Relaxed structures: Mo4SeTe7

In Mo4SeTe7, every Mo atom was replaced by Ti or W. Each began in the structure of Mo4SeTe7, and the atoms and the lattice relaxed within its symmetry.

Mo4SeTe7 (Pm), relaxed in r2SCAN+rVV10 (VASP):
{"group": "Pm", "cell": {"a": 6.087, "b": 3.515, "c": 14.117, "beta": 90.04}, "sites": [["Mo", "1a", 0.1666, 0, 0.7487], ["Mo", "1a", 0.8403, 0, 0.2546], ["Mo", "1b", 0.3273, 0.5, 0.2546], ["Mo", "1b", 0.6659, 0.5, 0.7481], ["Se", "1a", 0.1676, 0, 0.3671], ["Te", "1a", 0.168, 0, 0.1237], ["Te", "1a", 0.8327, 0, 0.8763], ["Te", "1a", 0.8338, 0, 0.6204], ["Te", "1b", 0.3316, 0.5, 0.6201], ["Te", "1b", 0.3336, 0.5, 0.8765], ["Te", "1b", 0.6659, 0.5, 0.1282], ["Te", "1b", 0.6667, 0.5, 0.3817]]}

Ti4SeTe7 (Pm), relaxed in rev-vdW-DF2 (VASP):
{"group": "Pm", "cell": {"a": 6.408, "b": 3.706, "c": 13.54, "beta": 90.19}, "sites": [["Se", "1a", 0.1695, 0, 0.3674], ["Te", "1a", 0.169, 0, 0.119], ["Te", "1a", 0.8307, 0, 0.6171], ["Te", "1a", 0.8323, 0, 0.8801], ["Te", "1b", 0.3305, 0.5, 0.6163], ["Te", "1b", 0.3323, 0.5, 0.8799], ["Te", "1b", 0.6657, 0.5, 0.1251], ["Te", "1b", 0.6706, 0.5, 0.3845], ["Ti", "1a", 0.1652, 0, 0.748], ["Ti", "1a", 0.8427, 0, 0.2549], ["Ti", "1b", 0.327, 0.5, 0.259], ["Ti", "1b", 0.6645, 0.5, 0.7487]]}

W4SeTe7 (Pm), relaxed in r2SCAN+rVV10 (VASP):
{"group": "Pm", "cell": {"a": 6.084, "b": 3.514, "c": 14.164, "beta": 90.04}, "sites": [["Se", "1a", 0.1678, 0, 0.3671], ["Te", "1a", 0.1682, 0, 0.1235], ["Te", "1a", 0.8327, 0, 0.8764], ["Te", "1a", 0.8337, 0, 0.6206], ["Te", "1b", 0.3317, 0.5, 0.6202], ["Te", "1b", 0.3336, 0.5, 0.8766], ["Te", "1b", 0.6658, 0.5, 0.1284], ["Te", "1b", 0.6665, 0.5, 0.3813], ["W", "1a", 0.1667, 0, 0.7488], ["W", "1a", 0.8414, 0, 0.2545], ["W", "1b", 0.3262, 0.5, 0.2544], ["W", "1b", 0.6658, 0.5, 0.7482]]}

Ti4SeTe7 (Pm), held on the lattice of Mo4SeTe7, relaxed in r2SCAN+rVV10 (VASP):
{"group": "Pm", "cell": {"a": 6.087, "b": 3.515, "c": 14.125, "beta": 90.04}, "sites": [["Se", "1a", 0.1694, 0, 0.3658], ["Te", "1a", 0.1679, 0, 0.1216], ["Te", "1a", 0.8324, 0, 0.8784], ["Te", "1a", 0.8334, 0, 0.6178], ["Te", "1b", 0.3314, 0.5, 0.6174], ["Te", "1b", 0.3334, 0.5, 0.8785], ["Te", "1b", 0.6662, 0.5, 0.1266], ["Te", "1b", 0.6681, 0.5, 0.3844], ["Ti", "1a", 0.1633, 0, 0.749], ["Ti", "1a", 0.8412, 0, 0.255], ["Ti", "1b", 0.3305, 0.5, 0.2586], ["Ti", "1b", 0.6628, 0.5, 0.7472]]}

Ti4SeTe7 (Pm), held on the lattice of Mo4SeTe7, relaxed in rev-vdW-DF2 (VASP):
{"group": "Pm", "cell": {"a": 6.068, "b": 3.504, "c": 13.985, "beta": 90.03}, "sites": [["Se", "1a", 0.1695, 0, 0.3683], ["Te", "1a", 0.1685, 0, 0.1186], ["Te", "1a", 0.8313, 0, 0.8817], ["Te", "1a", 0.8326, 0, 0.6148], ["Te", "1b", 0.3305, 0.5, 0.6142], ["Te", "1b", 0.3325, 0.5, 0.8817], ["Te", "1b", 0.6671, 0.5, 0.1233], ["Te", "1b", 0.6685, 0.5, 0.3869], ["Ti", "1a", 0.1643, 0, 0.7493], ["Ti", "1a", 0.8411, 0, 0.2546], ["Ti", "1b", 0.3304, 0.5, 0.2593], ["Ti", "1b", 0.6637, 0.5, 0.7474]]}
